Hexagonal TaWSe2Te2 from first principles

The starting structure is that of WSe2 (P6_3/mmc), with half of the Se replaced by Te and half of the W replaced by Ta in one ordered arrangement.

We optimised the atoms and lattice with plane-wave rev-vdW-DF2 in VASP, keeping the symmetry. We then ran MS2 (GPAW) on the result.

Computing times, on virtual CPUs of a shared server
Method | k-points | One run
rev-vdW-DF2 (VASP) | 12×12×3 | not given
MS2 (GPAW) | 12×12×3 | 2.1 min on 6 CPUs
One run is the wall time to compute the 6-atom cell from scratch, at fixed geometry with those k-points, plus any analysis of its bands, orbitals and charges, which differs between methods.

The density of states is a broadened average over interpolated bands, and can be 20% or more from the value at the Fermi level itself.

Hexagonal, P-6m2 (No. 187), with a = 3.487 Å, c = 13.478 Å
Se 2h (1/3, 2/3, 0.3761)
Te 2i (2/3, 1/3, 0.1369)
Ta 1f (2/3, 1/3, 1/2)
W 1c (1/3, 2/3, 0)

Property | Method and value
Formation energy (eV/atom) | rev-vdW-DF2 gives −0.433
Volume per atom (Å³) | rev-vdW-DF2 gives 23.65
Density of states at E_F (states/eV per atom) | rev-vdW-DF2 gives 0.56, MS2 gives 0.50

It has no band gap in rev-vdW-DF2.